Relaxed structures: Sr2SiO4

In Sr2SiO4, one Si atom in 4 was replaced by Ni, Cu or Nb. All runs used one cell of 28 atoms, in which the atoms and the lattice relaxed.

Sr2SiO4 (P21/c), relaxed in r2SCAN+rVV10:
{"group": "P2_1/c", "cell": {"a": 5.639, "b": 7.065, "c": 10.967, "beta": 117.91}, "sites": [["O", "4e", 0.1542, 0.6773, 0.6417], ["O", "4e", 0.2388, 0.6818, 0.4281], ["O", "4e", 0.2934, 0.005, 0.5711], ["O", "4e", 0.3453, 0.2278, 0.8231], ["Si", "4e", 0.3389, 0.7215, 0.0811], ["Sr", "4e", 0.0311, 0.0015, 0.3031], ["Sr", "4e", 0.3148, 0.1566, 0.0777]]}

Ni substituting for Si in Sr2SiO4 (P21/c), 1 in 4, spin-polarized, relaxed in HSE06:
28
Lattice="5.7205 -0.0012 0.033 -0.0016 7.1094 0.0155 0.5939 0.021 9.8113" pbc="T T T"
O 1.293 3.582 0.694
O 3.919 5.843 0.697
Si 1.546 1.991 0.815
Sr 1.406 5.98 0.782
O 0.194 1.249 1.374
O 2.832 1.691 1.779
Sr 4.55 3.604 1.961
Sr 4.324 0.036 2.978
O 0.323 5.281 3.143
O 2.948 4.844 3.531
Sr 1.77 2.432 4.143
Si 1.597 5.562 4.132
O 4.965 2.346 4.168
O 1.838 0.042 4.29
O 4.395 6.933 5.543
Sr 4.519 4.524 5.603
O 1.326 4.839 5.588
Ni 4.728 1.481 5.776
O 3.183 2.344 6.252
O 6.015 1.895 6.863
Sr 2.009 7.108 6.893
Sr 1.786 3.597 7.915
O 3.535 5.463 8.052
O 6.174 5.902 8.515
Si 4.802 5.168 9.036
Sr 4.94 1.167 9.174
O 2.422 1.326 9.157
O 5.04 3.576 9.184

Ni substituting for Si in Sr2SiO4 (P21/c), 1 in 4, spin-polarized, relaxed in PBEsol:
28
Lattice="5.682 -0.0098 0.0414 -0.0123 7.0854 0.0032 0.605 0.0034 9.7208" pbc="T T T"
O 1.278 3.586 0.687
O 3.893 5.811 0.726
Si 1.534 1.984 0.804
Sr 1.385 5.975 0.758
O 0.168 1.235 1.355
O 2.818 1.67 1.778
Sr 4.519 3.569 1.93
Sr 4.296 0.011 2.965
O 0.31 5.241 3.102
O 2.952 4.781 3.504
O 4.938 2.332 4.095
Sr 1.75 2.417 4.124
Si 1.595 5.521 4.088
O 1.862 0.038 4.233
O 4.339 6.877 5.513
Sr 4.496 4.52 5.57
O 1.321 4.809 5.559
Ni 4.676 1.498 5.697
O 3.171 2.359 6.224
O 6.03 1.846 6.791
Sr 2.007 7.073 6.811
Sr 1.752 3.578 7.845
O 3.481 5.437 7.997
O 6.143 5.867 8.426
Sr 4.927 1.125 9.049
O 2.422 1.297 9.047
Si 4.769 5.126 8.96
O 5.014 3.522 9.079

Ni substituting for Si in Sr2SiO4 (P21/c), 1 in 4, spin-polarized, relaxed in r2SCAN:
28
Lattice="5.6973 -0.0044 0.023 -0.0056 7.1139 0.0141 0.5745 0.0188 9.7927" pbc="T T T"
O 1.295 3.59 0.708
O 3.934 5.837 0.707
Si 1.532 1.991 0.806
Sr 1.402 5.996 0.793
O 0.18 1.257 1.38
O 2.823 1.661 1.752
Sr 4.517 3.591 1.941
Sr 4.307 0.021 2.975
O 0.299 5.245 3.163
O 2.932 4.844 3.507
O 4.9 2.335 4.132
Sr 1.747 2.438 4.115
Si 1.586 5.557 4.125
O 1.815 0.042 4.253
O 4.367 6.911 5.544
Sr 4.497 4.512 5.596
O 1.344 4.847 5.593
Ni 4.689 1.477 5.753
O 3.152 2.349 6.246
O 5.994 1.92 6.827
Sr 1.982 7.122 6.869
Sr 1.771 3.616 7.903
O 3.493 5.504 8.057
O 6.143 5.901 8.482
Si 4.771 5.174 9.015
Sr 4.901 1.154 9.126
O 2.364 1.332 9.121
O 4.989 3.573 9.129

Ni substituting for Si in Sr2SiO4 (P21/c), 1 in 4, spin-polarized, relaxed in r2SCAN+rVV10:
28
Lattice="5.6625 -0.003 0.0177 -0.0039 7.0912 0.0149 0.5621 0.0201 9.7474" pbc="T T T"
O 1.295 3.585 0.715
O 3.927 5.819 0.711
Si 1.52 1.985 0.799
Sr 1.397 5.986 0.8
O 0.17 1.254 1.377
O 2.812 1.639 1.734
Sr 4.483 3.573 1.924
Sr 4.281 0.015 2.963
O 0.286 5.208 3.158
O 2.917 4.831 3.482
O 4.852 2.327 4.102
Sr 1.732 2.44 4.086
Si 1.574 5.539 4.107
O 1.787 0.048 4.219
O 4.339 6.879 5.525
Sr 4.468 4.489 5.576
O 1.348 4.833 5.578
Ni 4.656 1.469 5.722
O 3.123 2.339 6.219
Sr 1.967 0.017 6.817
O 5.957 1.937 6.784
Sr 1.762 3.615 7.87
O 3.46 5.509 8.024
O 6.107 5.889 8.435
Si 4.739 5.163 8.97
Sr 4.862 1.146 9.071
O 2.328 1.331 9.067
O 4.945 3.56 9.069

Cu substituting for Si in Sr2SiO4 (P21/c), 1 in 4, spin-polarized, relaxed in HSE06:
28
Lattice="5.7265 -0.0067 0.0446 -0.0085 7.1236 0.0019 0.6144 0.0019 9.8031" pbc="T T T"
O 1.297 3.584 0.686
O 3.923 5.844 0.709
Si 1.555 1.993 0.812
Sr 1.406 5.989 0.762
O 0.201 1.253 1.372
O 2.837 1.695 1.782
Sr 4.553 3.605 1.95
Sr 4.335 0.019 2.983
O 0.327 5.272 3.129
O 2.958 4.832 3.528
Sr 1.78 2.418 4.143
Si 1.603 5.556 4.113
O 4.974 2.35 4.161
O 1.851 0.025 4.267
O 4.347 6.937 5.546
Sr 4.538 4.56 5.6
O 1.33 4.845 5.575
Cu 4.732 1.496 5.78
O 3.208 2.391 6.239
O 6.081 1.834 6.875
Sr 2.025 7.092 6.869
Sr 1.773 3.59 7.914
O 3.53 5.439 8.074
O 6.18 5.883 8.501
Si 4.813 5.15 9.038
O 2.454 1.308 9.146
Sr 4.977 1.144 9.155
O 5.067 3.56 9.186

Cu substituting for Si in Sr2SiO4 (P21/c), 1 in 4, spin-polarized, relaxed in PBEsol:
28
Lattice="5.6858 -0.0123 0.0507 -0.0154 7.088 0.0002 0.6212 -0.001 9.73" pbc="T T T"
O 1.285 3.589 0.689
O 3.898 5.815 0.733
Si 1.542 1.988 0.802
Sr 1.392 5.977 0.76
O 0.182 1.241 1.368
O 2.834 1.67 1.766
Sr 4.523 3.573 1.938
Sr 4.303 0.015 2.978
O 0.307 5.24 3.108
O 2.95 4.784 3.498
O 4.932 2.339 4.114
Sr 1.758 2.415 4.107
Si 1.596 5.522 4.089
O 1.866 0.037 4.232
O 4.304 6.861 5.513
Sr 4.501 4.502 5.553
O 1.324 4.813 5.562
Cu 4.698 1.475 5.743
O 3.162 2.379 6.186
O 6.056 1.823 6.841
Sr 2.023 7.068 6.819
Sr 1.767 3.579 7.852
O 3.497 5.427 8.018
O 6.164 5.861 8.444
Si 4.789 5.12 8.977
Sr 4.952 1.118 9.086
O 2.438 1.296 9.053
O 5.039 3.518 9.106

Cu substituting for Si in Sr2SiO4 (P21/c), 1 in 4, spin-polarized, relaxed in r2SCAN:
28
Lattice="5.707 -0.0076 0.0335 -0.0096 7.1257 0.0036 0.5934 0.0042 9.7819" pbc="T T T"
O 1.3 3.591 0.7
O 3.94 5.841 0.719
Si 1.542 1.994 0.804
Sr 1.404 6.004 0.771
O 0.188 1.26 1.378
O 2.833 1.666 1.752
Sr 4.53 3.592 1.935
Sr 4.319 0.009 2.977
O 0.311 5.248 3.145
O 2.947 4.83 3.509
O 4.923 2.348 4.129
Sr 1.756 2.427 4.119
Si 1.598 5.553 4.109
O 1.84 0.026 4.238
Sr 4.517 4.54 5.592
O 1.346 4.851 5.58
O 4.333 6.915 5.551
Cu 4.692 1.494 5.748
O 3.172 2.38 6.234
O 6.055 1.87 6.824
Sr 2.001 7.109 6.852
Sr 1.76 3.609 7.896
O 3.486 5.48 8.08
O 6.146 5.892 8.465
Si 4.783 5.161 9.015
Sr 4.936 1.141 9.106
O 2.394 1.317 9.108
O 5.021 3.563 9.131

Cu substituting for Si in Sr2SiO4 (P21/c), 1 in 4, spin-polarized, relaxed in r2SCAN+rVV10:
28
Lattice="5.6698 -0.0061 0.0243 -0.0078 7.1013 0.0055 0.5741 0.007 9.7349" pbc="T T T"
O 1.301 3.588 0.708
O 3.933 5.822 0.722
Si 1.528 1.988 0.796
Sr 1.397 5.995 0.778
O 0.177 1.259 1.377
O 2.82 1.641 1.731
Sr 4.492 3.574 1.915
Sr 4.292 0.001 2.963
O 0.296 5.206 3.141
O 2.932 4.816 3.484
O 4.865 2.34 4.094
Sr 1.736 2.429 4.085
Si 1.585 5.533 4.091
O 1.809 0.033 4.201
O 4.311 6.879 5.535
Sr 4.486 4.514 5.573
O 1.351 4.835 5.566
Cu 4.65 1.485 5.709
O 3.135 2.366 6.205
O 6.009 1.894 6.771
Sr 1.974 7.097 6.81
Sr 1.745 3.61 7.861
O 3.442 5.487 8.047
O 6.1 5.88 8.412
Sr 4.886 1.135 9.044
O 2.345 1.32 9.049
Si 4.741 5.151 8.968
O 4.967 3.551 9.068

Nb substituting for Si in Sr2SiO4 (P21/c), 1 in 4, spin-polarized, relaxed in HSE06:
28
Lattice="5.7211 -0.1234 -0.1237 -0.1535 7.1602 -0.0223 0.3224 -0.0444 10.0231" pbc="T T T"
O 3.833 5.892 0.447
O 1.064 3.546 0.594
Sr 1.199 5.967 0.662
Si 1.405 1.981 0.827
O 0.091 1.327 1.549
O 2.718 1.716 1.764
Sr 4.405 3.584 1.876
Sr 4.314 -0.071 2.864
O 0.301 5.464 2.993
O 2.847 4.782 3.464
O 4.62 2.302 4.135
Sr 1.651 2.352 4.071
Si 1.525 5.573 4.075
O 2.181 -0.059 4.385
O 4.991 6.918 5.249
O 1.153 4.782 5.472
Sr 4.308 4.692 5.583
Nb 4.47 1.405 5.846
O 2.799 2.171 6.34
Sr 1.378 6.999 6.986
O 5.583 1.601 7.33
O 3.201 5.493 7.966
Sr 1.607 3.435 8.068
O 5.826 5.394 8.448
Si 4.346 5.018 9.04
O 1.97 1.121 9.443
Sr 4.498 1.066 9.443
O 4.176 3.445 9.357

Nb substituting for Si in Sr2SiO4 (P21/c), 1 in 4, spin-polarized, relaxed in PBEsol:
28
Lattice="5.6859 -0.1195 -0.1281 -0.149 7.1116 -0.0358 0.3107 -0.0632 9.9504" pbc="T T T"
O 3.814 5.842 0.467
O 1.058 3.546 0.578
Sr 1.192 5.943 0.658
Si 1.396 1.97 0.801
O 0.078 1.313 1.538
O 2.716 1.679 1.738
Sr 4.38 3.55 1.845
Sr 4.276 -0.081 2.832
O 0.283 5.41 2.967
O 2.841 4.727 3.425
Sr 1.635 2.336 4.03
Si 1.519 5.529 4.047
O 4.568 2.293 4.08
O 2.192 -0.048 4.359
O 4.999 6.872 5.168
O 1.158 4.736 5.458
Sr 4.288 4.666 5.535
Nb 4.435 1.394 5.791
O 2.75 2.123 6.293
Sr 1.377 6.961 6.931
O 5.543 1.588 7.276
O 3.161 5.457 7.9
Sr 1.579 3.416 7.988
O 5.793 5.356 8.374
Si 4.311 4.958 8.969
O 1.937 1.084 9.335
O 4.133 3.375 9.271
Sr 4.453 1.011 9.356

Nb substituting for Si in Sr2SiO4 (P21/c), 1 in 4, spin-polarized, relaxed in r2SCAN:
28
Lattice="5.7149 -0.1275 -0.1313 -0.1588 7.1463 -0.0231 0.3082 -0.046 10.0037" pbc="T T T"
O 3.848 5.857 0.474
O 1.074 3.545 0.603
Sr 1.198 5.967 0.681
Si 1.403 1.972 0.808
O 0.097 1.316 1.549
O 2.725 1.675 1.726
Sr 4.393 3.564 1.859
Sr 4.301 -0.09 2.848
O 0.278 5.425 3.017
O 2.83 4.76 3.451
Sr 1.626 2.347 4.036
O 4.586 2.292 4.098
Si 1.516 5.553 4.081
O 2.179 -0.059 4.369
O 4.99 6.892 5.226
O 1.168 4.772 5.492
Sr 4.294 4.668 5.577
Nb 4.443 1.394 5.82
O 2.766 2.173 6.315
Sr 1.368 7.012 6.979
O 5.563 1.623 7.299
Sr 1.587 3.455 8.038
O 3.175 5.521 7.982
O 5.802 5.396 8.429
Si 4.328 5.006 9.028
O 4.153 3.426 9.308
Sr 4.477 1.035 9.403
O 1.93 1.12 9.394

Nb substituting for Si in Sr2SiO4 (P21/c), 1 in 4, spin-polarized, relaxed in r2SCAN+rVV10:
28
Lattice="5.6895 -0.1336 -0.1367 -0.1666 7.1095 -0.0229 0.2964 -0.0463 9.9559" pbc="T T T"
O 3.843 5.812 0.486
O 1.07 3.535 0.603
Sr 1.187 5.946 0.689
Si 1.394 1.961 0.795
O 0.094 1.309 1.547
O 2.717 1.642 1.701
Sr 4.368 3.533 1.842
Sr 4.277 -0.104 2.828
O 0.26 5.383 3.014
O 2.808 4.725 3.431
Sr 1.597 2.336 4.002
O 4.556 2.275 4.063
Si 1.501 5.52 4.071
O 2.174 -0.054 4.352
O 4.963 6.839 5.197
O 1.164 4.74 5.486
Sr 4.262 4.624 5.557
Nb 4.407 1.373 5.781
O 2.739 2.17 6.274
Sr 1.348 6.99 6.947
O 5.526 1.63 7.251
Sr 1.569 3.452 7.989
O 3.143 5.521 7.959
O 5.764 5.367 8.378
Si 4.296 4.975 8.985
O 4.107 3.396 9.244
Sr 4.442 1.009 9.343
O 1.894 1.11 9.332
